Relaxed structures: ZnGeO3

The amount of Bi in ZnGeO3 was varied, by putting it in place of one Zn atom in cells of 40 and 20 atoms. In each cell the atoms and the lattice relaxed.

Bi substituting for Zn in ZnGeO3 (R3c), 12.5% Bi, relaxed in r2SCAN (VASP):
{"group": "R3", "cell": {"a": 10.234, "c": 13.196}, "sites": [["Bi", "3a", 0, 0, 0.7414], ["Ge", "3a", 0, 0, 0.4986], ["Ge", "3a", 0, 0, 0.9983], ["Ge", "9b", 0.0095, 0.5055, 0.9987], ["Ge", "9b", 0.1715, 0.3431, 0.8323], ["O", "9b", 0.0234, 0.1676, 0.9187], ["O", "9b", 0.0245, 0.3533, 0.4258], ["O", "9b", 0.0249, 0.8567, 0.4283], ["O", "9b", 0.0325, 0.6749, 0.9271], ["O", "9b", 0.1189, 0.6725, 0.4261], ["O", "9b", 0.1495, 0.4757, 0.9266], ["O", "9b", 0.1552, 0.1387, 0.0914], ["O", "9b", 0.1622, 0.0226, 0.5971], ["Zn", "3a", 0, 0, 0.2197], ["Zn", "9b", 0.0031, 0.5044, 0.2233], ["Zn", "9b", 0.1656, 0.8316, 0.0556]]}

Bi substituting for Zn in ZnGeO3 (R3c), 12.5% Bi, relaxed in PBEsol (VASP):
{"group": "R3", "cell": {"a": 10.25, "c": 13.204}, "sites": [["Bi", "3a", 0, 0, 0.7423], ["Ge", "3a", 0, 0, 0.4988], ["Ge", "3a", 0, 0, 0.9975], ["Ge", "9b", 0.0092, 0.5049, 0.9982], ["Ge", "9b", 0.1713, 0.3432, 0.8317], ["O", "9b", 0.0224, 0.1673, 0.9178], ["O", "9b", 0.0232, 0.3517, 0.426], ["O", "9b", 0.0249, 0.8559, 0.4293], ["O", "9b", 0.0325, 0.6758, 0.9277], ["O", "9b", 0.1193, 0.673, 0.4264], ["O", "9b", 0.1509, 0.4763, 0.9272], ["O", "9b", 0.1545, 0.1393, 0.0915], ["O", "9b", 0.1616, 0.0212, 0.5978], ["Zn", "3a", 0, 0, 0.2184], ["Zn", "9b", 0.0032, 0.5049, 0.2226], ["Zn", "9b", 0.1653, 0.8306, 0.0552]]}

Bi substituting for Zn in ZnGeO3 (R3c), 25% Bi, relaxed in r2SCAN (VASP):
20
Lattice="-5.1829 0 0 -2.5914 -4.4885 0 0 2.9923 8.9287" pbc="T T T"
O -1.978 -2.975 0.977
O -4.179 -1.287 0.977
O -1.617 -0.226 0.977
Zn -5.183 -2.992 1.532
Ge -2.591 -1.496 2.154
O -3.768 -2.535 3.207
O -6.286 -1.996 3.207
O -2.902 0.042 3.207
Bi -5.183 0 3.568
Ge -2.591 1.496 4.564
O -4.57 -1.417 5.464
O -1.534 0.178 5.464
O -4.262 1.24 5.464
Zn -2.591 -1.496 6.012
Ge -5.183 0 6.8
O -6.215 -1.338 7.671
O -3.508 -0.225 7.671
O -0.643 1.563 7.671
Zn -2.591 1.496 8.178
Ge -2.591 -1.496 8.913

Bi substituting for Zn in ZnGeO3 (R3c), 25% Bi, relaxed in PBEsol (VASP):
20
Lattice="-5.1868 0 0 -2.5934 -4.4919 0 0 2.9946 8.9307" pbc="T T T"
O -1.97 -2.975 0.975
O -4.185 -1.298 0.975
O -1.625 -0.219 0.975
Zn -5.187 -2.995 1.543
Ge -2.593 -1.497 2.161
O -3.774 -2.54 3.207
O -6.287 -1.999 3.207
O -2.906 0.047 3.207
Bi -5.187 0 3.564
Ge -2.593 1.497 4.577
O -4.565 -1.411 5.461
O -1.533 0.167 5.461
O -4.276 1.244 5.461
Zn -2.593 -1.497 6.011
Ge -5.187 0 6.806
O -6.219 -1.351 7.665
O -3.501 -0.219 7.665
O -0.653 1.569 7.665
Zn -2.593 1.497 8.196
Ge -2.593 -1.497 8.915
